Relaxed structures from a DFT study of Hf on Ga's site in GaP (F-43m)

They can include metastable forms, forms that only their symmetry keeps from distorting, and reference structures, such as a clean host or a free molecule. Many lattices were held, and may come from another functional.

A supercell with the defect (31 Ga, 1 Hf and 32 P atoms, charge +1), relaxed in r2SCAN:
64
Lattice="0 10.9335 0 -10.9335 0 0 0 0 10.9335" pbc="T T T"
Ga -2.771 2.768 0.022
Ga -5.466 5.463 0.001
Ga 0 5.463 0.001
Ga -8.162 8.158 0.021
Ga -5.466 10.93 0.001
Hf 0.001 10.93 0.001
P -9.499 1.431 1.435
P -4.107 1.364 1.369
P -6.822 4.107 1.373
P -1.368 4.104 1.369
P -9.565 6.822 1.369
P -4.111 6.819 1.374
P -1.434 9.496 1.435
P -6.825 9.561 1.369
Ga -5.466 2.734 2.738
Ga -8.196 5.463 2.738
Ga -2.737 5.462 2.738
Ga -5.467 8.192 2.738
Ga -2.771 0.017 2.772
Ga -0.02 2.768 2.772
Ga -10.913 8.158 2.772
Ga -8.162 10.909 2.772
P -6.822 1.369 4.112
P -1.368 1.364 4.109
P -9.561 4.107 4.112
P -4.101 4.097 4.102
P -6.832 6.828 4.102
P -1.372 6.819 4.112
P -9.565 9.562 4.109
P -4.111 9.557 4.112
Ga -8.196 2.733 5.468
Ga -2.737 2.734 5.467
Ga -5.466 5.463 5.468
Ga 0 5.463 5.468
Ga -8.196 8.192 5.467
Ga -2.737 8.192 5.468
Ga -5.466 10.93 5.468
Ga 0 10.93 5.468
P -9.565 1.365 6.827
P -4.11 1.369 6.824
P -6.832 4.097 6.833
P -1.372 4.107 6.824
P -9.56 6.819 6.823
P -4.101 6.828 6.833
P -6.822 9.557 6.823
P -1.368 9.561 6.827
Ga -8.162 0.017 8.163
Ga -5.467 2.733 8.197
Ga -10.912 2.768 8.163
Ga -8.196 5.462 8.197
Ga -2.737 5.463 8.197
Ga -5.466 8.192 8.197
Ga -0.02 8.158 8.163
Ga -2.771 10.909 8.163
P -1.434 1.43 9.5
P -9.499 9.495 9.5
P -6.825 1.364 9.566
P -9.565 4.104 9.566
P -4.11 4.107 9.562
P -6.822 6.819 9.562
P -1.368 6.822 9.566
P -4.107 9.562 9.566
Ga -8.162 2.768 10.914
Ga -2.771 8.158 10.914

A supercell with the defect (107 Ga, 1 Hf and 108 P atoms, charge +1), relaxed in r2SCAN:
216
Lattice="0 16.4002 0 -16.4002 0 0 0 0 16.4002" pbc="T T T"
Ga -10.922 0 0
Ga -5.479 0 0
Hf 0 0 0
Ga -8.2 2.737 0
Ga -2.776 2.776 0.022
Ga -5.479 5.479 0.004
Ga 0 5.479 0
Ga -13.664 8.2 0
Ga -8.2 8.2 0
Ga -2.737 8.2 0
Ga -10.921 10.921 0.004
Ga 0 10.922 0
Ga -13.624 13.624 0.022
Ga -8.2 13.664 0
P -14.965 1.435 1.435
P -9.564 1.368 1.368
P -4.113 1.369 1.369
P -12.283 4.117 1.372
P -6.837 4.103 1.368
P -1.369 4.113 1.369
P -15.033 6.836 1.368
P -9.563 6.837 1.369
P -4.103 6.837 1.368
P -12.297 9.564 1.368
P -6.837 9.563 1.369
P -1.368 9.564 1.368
P -15.031 12.288 1.369
P -9.564 12.297 1.368
P -4.117 12.283 1.372
P -12.288 15.031 1.369
P -6.836 15.033 1.368
P -1.435 14.965 1.435
Ga -8.2 0 2.737
Ga -10.925 2.735 2.735
Ga -5.477 2.741 2.741
Ga -13.665 5.475 2.735
Ga -8.2 5.469 2.736
Ga -2.741 5.477 2.741
Ga -10.931 8.2 2.736
Ga -5.469 8.2 2.736
Ga 0 8.2 2.737
Ga -13.659 10.923 2.741
Ga -8.2 10.931 2.736
Ga -2.735 10.925 2.735
Ga -10.923 13.659 2.741
Ga -5.475 13.665 2.735
Ga -2.776 0.022 2.776
Ga -0.022 2.776 2.776
Ga -16.378 13.624 2.776
Ga -13.624 16.378 2.776
P -12.283 1.372 4.117
P -6.837 1.368 4.103
P -1.369 1.369 4.113
P -15.028 4.117 4.117
P -9.566 4.102 4.102
P -4.102 4.102 4.102
P -12.298 6.835 4.102
P -6.834 6.834 4.102
P -1.368 6.837 4.103
P -15.033 9.564 4.103
P -9.566 9.566 4.102
P -4.102 9.566 4.102
P -12.298 12.298 4.102
P -6.835 12.298 4.102
P -1.372 12.283 4.117
P -15.031 15.031 4.113
P -9.564 15.033 4.103
P -4.117 15.028 4.117
Ga -5.479 0.004 5.479
Ga 0 0 5.479
Ga -13.665 2.735 5.475
Ga -8.2 2.736 5.469
Ga -2.741 2.741 5.477
Ga -10.932 5.468 5.468
Ga -5.469 5.469 5.469
Ga -0.004 5.479 5.479
Ga -13.664 8.2 5.469
Ga -8.2 8.2 5.468
Ga -2.736 8.2 5.469
Ga -16.396 10.921 5.479
Ga -10.931 10.931 5.469
Ga -5.468 10.932 5.468
Ga -13.659 13.659 5.477
Ga -8.2 13.664 5.469
Ga -2.735 13.665 5.475
Ga -10.921 16.396 5.479
P -15.033 1.368 6.836
P -9.563 1.369 6.837
P -4.103 1.368 6.837
P -12.298 4.102 6.835
P -6.834 4.102 6.834
P -1.368 4.103 6.837
P -15.031 6.837 6.837
P -9.566 6.834 6.834
P -4.102 6.834 6.834
P -12.298 9.566 6.834
P -6.834 9.566 6.834
P -1.369 9.563 6.837
P -15.033 12.297 6.837
P -9.566 12.298 6.834
P -4.102 12.298 6.835
P -12.297 15.033 6.837
P -6.837 15.031 6.837
P -1.368 15.033 6.836
Ga -13.664 0 8.2
Ga -8.2 0 8.2
Ga -2.737 0 8.2
Ga -10.931 2.736 8.2
Ga -5.469 2.736 8.2
Ga 0 2.737 8.2
Ga -13.664 5.469 8.2
Ga -8.2 5.468 8.2
Ga -2.736 5.469 8.2
Ga -10.932 8.2 8.2
Ga -5.468 8.2 8.2
Ga 0 8.2 8.2
Ga -13.664 10.931 8.2
Ga -8.2 10.932 8.2
Ga -2.736 10.931 8.2
Ga -10.931 13.664 8.2
Ga -5.469 13.664 8.2
Ga 0 13.664 8.2
P -12.297 1.368 9.564
P -6.837 1.369 9.563
P -1.368 1.368 9.564
P -15.033 4.103 9.564
P -9.566 4.102 9.566
P -4.102 4.102 9.566
P -12.298 6.834 9.566
P -6.834 6.834 9.566
P -1.369 6.837 9.563
P -15.031 9.563 9.563
P -9.566 9.566 9.566
P -4.102 9.566 9.566
P -12.298 12.298 9.566
P -6.834 12.298 9.566
P -1.368 12.297 9.564
P -15.033 15.033 9.564
P -9.563 15.031 9.563
P -4.103 15.033 9.564
Ga -10.921 0.004 10.921
Ga 0 0 10.922
Ga -13.659 2.741 10.923
Ga -8.2 2.736 10.931
Ga -2.735 2.735 10.925
Ga -16.396 5.479 10.921
Ga -10.931 5.469 10.931
Ga -5.468 5.468 10.932
Ga -13.664 8.2 10.931
Ga -8.2 8.2 10.932
Ga -2.736 8.2 10.931
Ga -10.932 10.932 10.932
Ga -5.469 10.931 10.931
Ga -0.004 10.921 10.921
Ga -13.665 13.665 10.925
Ga -8.2 13.664 10.931
Ga -2.741 13.659 10.923
Ga -5.479 16.396 10.921
P -15.031 1.369 12.288
P -9.564 1.368 12.297
P -4.117 1.372 12.283
P -12.298 4.102 12.298
P -6.835 4.102 12.298
P -1.372 4.117 12.283
P -15.033 6.837 12.297
P -9.566 6.834 12.298
P -4.102 6.835 12.298
P -12.298 9.566 12.298
P -6.834 9.566 12.298
P -1.368 9.564 12.297
P -15.028 12.283 12.283
P -9.566 12.298 12.298
P -4.102 12.298 12.298
P -12.283 15.028 12.283
P -6.837 15.033 12.297
P -1.369 15.031 12.288
Ga -13.624 0.022 13.624
Ga -16.378 2.776 13.624
Ga -0.022 13.624 13.624
Ga -2.776 16.378 13.624
Ga -8.2 0 13.664
Ga -10.923 2.741 13.659
Ga -5.475 2.735 13.665
Ga -13.659 5.477 13.659
Ga -8.2 5.469 13.664
Ga -2.735 5.475 13.665
Ga -10.931 8.2 13.664
Ga -5.469 8.2 13.664
Ga 0 8.2 13.664
Ga -13.665 10.925 13.665
Ga -8.2 10.931 13.664
Ga -2.741 10.923 13.659
Ga -10.925 13.665 13.665
Ga -5.477 13.659 13.659
P -12.288 1.369 15.031
P -6.836 1.368 15.033
P -1.435 1.435 14.965
P -15.031 4.113 15.031
P -9.564 4.103 15.033
P -4.117 4.117 15.028
P -12.297 6.837 15.033
P -6.837 6.837 15.031
P -1.368 6.836 15.033
P -15.033 9.564 15.033
P -9.563 9.563 15.031
P -4.103 9.564 15.033
P -12.283 12.283 15.028
P -6.837 12.297 15.033
P -1.369 12.288 15.031
P -14.965 14.965 14.965
P -9.564 15.033 15.033
P -4.113 15.031 15.031
Ga -13.624 2.776 16.378
Ga -10.921 5.479 16.396
Ga -5.479 10.921 16.396
Ga -2.776 13.624 16.378

A supercell with the defect (31 Ga, 1 Hf and 32 P atoms, charge +1), relaxed in HSE06 with r2SCAN's correction to the forces for the k-mesh:
64
Lattice="0 10.9251 0 -10.9251 0 0 0 0 10.9251" pbc="T T T"
Ga -5.463 0 0
Ga -2.769 2.769 0.022
Ga -5.463 5.462 0
Ga 0 5.462 0
Ga -8.156 8.156 0.022
Hf -0.002 10.923 0.003
P -9.49 1.435 1.433
P -4.104 1.368 1.367
P -6.817 4.108 1.371
P -1.367 4.106 1.367
P -9.557 6.821 1.367
P -4.107 6.818 1.371
P -1.436 9.489 1.437
P -6.82 9.558 1.367
Ga -5.463 2.735 2.735
Ga -8.19 5.462 2.735
Ga -2.736 5.462 2.736
Ga -5.464 8.189 2.736
Ga -2.77 0.021 2.77
Ga -0.022 2.769 2.77
Ga -10.904 8.155 2.77
Ga -8.156 10.903 2.77
P -6.817 1.372 4.107
P -1.367 1.368 4.104
P -9.553 4.108 4.107
P -4.098 4.098 4.098
P -6.827 6.827 4.098
P -1.371 6.818 4.107
P -9.557 9.559 4.104
P -4.107 9.554 4.107
Ga -5.463 0 5.463
Ga 0 0 5.463
Ga -8.19 2.735 5.463
Ga -2.735 2.735 5.463
Ga -5.463 5.462 5.463
Ga -0.001 5.462 5.463
Ga -8.19 8.189 5.462
Ga -2.736 8.189 5.464
P -9.557 1.368 6.82
P -4.107 1.372 6.817
P -6.826 4.098 6.826
P -1.371 4.108 6.817
P -9.553 6.818 6.817
P -4.098 6.827 6.827
P -6.817 9.554 6.817
P -1.367 9.558 6.82
Ga -8.156 0.021 8.156
Ga -5.463 2.735 8.19
Ga -10.903 2.769 8.156
Ga -8.19 5.462 8.19
Ga -2.735 5.462 8.19
Ga -5.462 8.189 8.19
Ga -0.021 8.156 8.156
Ga -2.769 10.903 8.156
P -1.433 1.435 9.49
P -9.49 9.492 9.49
P -6.82 1.368 9.557
P -9.557 4.106 9.557
P -4.107 4.108 9.553
P -6.817 6.818 9.553
P -1.367 6.821 9.557
P -4.104 9.559 9.557
Ga -8.156 2.769 10.904
Ga -2.77 8.155 10.904

A supercell with the defect (31 Ga, 1 Hf and 32 P atoms, charge +1), relaxed in PBEsol with r2SCAN's correction to the forces for the k-mesh:
64
Lattice="0 10.9486 0 -10.9486 0 0 0 0 10.9486" pbc="T T T"
Ga -5.475 0 0
Ga -2.774 2.773 0.023
Ga -5.475 5.474 0.001
Ga 0 5.474 0
Ga -8.176 8.174 0.023
P -9.516 1.433 1.434
P -4.113 1.37 1.37
P -6.832 4.117 1.375
P -1.369 4.115 1.369
P -9.578 6.836 1.37
P -4.114 6.834 1.374
P -1.426 9.523 1.426
P -6.834 9.58 1.369
Ga -5.474 2.74 2.742
Ga -8.209 5.474 2.742
Ga -2.742 5.472 2.742
Ga -5.476 8.207 2.742
Ga -2.773 0.02 2.773
Ga -0.023 2.773 2.774
Ga -10.929 8.176 2.773
Ga -8.176 10.926 2.774
P -6.832 1.375 4.116
P -1.37 1.37 4.113
P -9.574 4.117 4.116
P -4.107 4.107 4.107
P -6.841 6.842 4.107
P -1.375 6.834 4.114
P -9.579 9.579 4.113
P -4.114 9.574 4.114
Ga -5.475 -0.001 5.475
Ga 0 0 5.475
Ga -8.209 2.74 5.476
Ga -2.742 2.74 5.474
Ga -5.475 5.473 5.475
Ga -0.001 5.474 5.475
Ga -8.209 8.207 5.474
Ga -2.742 8.207 5.476
P -9.578 1.37 6.835
P -4.115 1.375 6.832
P -6.841 4.107 6.841
P -1.375 4.117 6.832
P -9.573 6.833 6.832
P -4.107 6.842 6.841
P -6.832 9.574 6.832
P -1.369 9.58 6.834
Ga -8.176 0.019 8.176
Ga -5.476 2.74 8.209
Ga -10.929 2.773 8.176
Ga -8.208 5.472 8.208
Ga -2.742 5.474 8.209
Ga -5.474 8.207 8.209
Ga -0.023 8.174 8.176
Ga -2.774 10.926 8.176
P -1.434 1.433 9.516
P -9.516 9.514 9.516
P -6.835 1.37 9.578
P -9.578 4.114 9.578
P -4.116 4.117 9.574
P -6.832 6.833 9.573
P -1.37 6.836 9.578
P -4.113 9.579 9.579
Hf -10.944 0.004 10.945
Ga -8.176 2.773 10.929
Ga -2.773 8.176 10.929
